Relaxed structures: Cs2ScTlCl6

Biaxial strain was applied to Cs2ScTlCl6 in the (001) plane. Positive strain is tensile. Indices refer to the conventional cell of the ordered crystal (Fm-3m). The atoms and the rest of the lattice relaxed, so that the only stress is the imposed one.

Cs2ScTlCl6 (Fm-3m), unstable to distortion according to a learned potential, relaxed in PBEsol (VASP):
{"group": "Fm-3m", "cell": {"a": 10.932}, "sites": [["Cl", "24e", 0, 0, 0.2259], ["Cs", "8c", 0.25, 0.25, 0.25], ["Sc", "4a", 0, 0, 0], ["Tl", "4b", 0, 0, 0.5]]}

Cs2ScTlCl6 (Fm-3m), -0.8% biaxial strain in the (001) plane, relaxed in PBEsol (VASP):
{"group": "I4/mmm", "cell": {"a": 7.668, "c": 10.96}, "sites": [["Cl", "4e", 0, 0, 0.2257], ["Cl", "8h", 0.2268, 0.2268, 0], ["Cs", "4d", 0, 0.5, 0.25], ["Sc", "2a", 0, 0, 0], ["Tl", "2b", 0, 0, 0.5]]}

Cs2ScTlCl6 (Fm-3m), +0.8% biaxial strain in the (001) plane, relaxed in PBEsol (VASP):
{"group": "I4/mmm", "cell": {"a": 7.792, "c": 10.906}, "sites": [["Cl", "4e", 0, 0, 0.2261], ["Cl", "8h", 0.225, 0.225, 0], ["Cs", "4d", 0, 0.5, 0.25], ["Sc", "2a", 0, 0, 0], ["Tl", "2b", 0, 0, 0.5]]}

Cs2ScTlCl6 (Fm-3m), +1.6% biaxial strain in the (001) plane, relaxed in PBEsol (VASP):
{"group": "I4/mmm", "cell": {"a": 7.854, "c": 10.88}, "sites": [["Cl", "4e", 0, 0, 0.2262], ["Cl", "8h", 0.224, 0.224, 0], ["Cs", "4d", 0, 0.5, 0.25], ["Sc", "2a", 0, 0, 0], ["Tl", "2b", 0, 0, 0.5]]}

Cs2ScTlCl6 (Fm-3m), +1.6% biaxial strain in the (001) plane, other dimensions held, relaxed in PBEsol (VASP):
{"group": "I4/mmm", "cell": {"a": 7.854, "c": 10.932}, "sites": [["Cl", "4e", 0, 0, 0.2257], ["Cl", "8h", 0.224, 0.224, 0], ["Cs", "4d", 0, 0.5, 0.25], ["Sc", "2a", 0, 0, 0], ["Tl", "2b", 0, 0, 0.5]]}
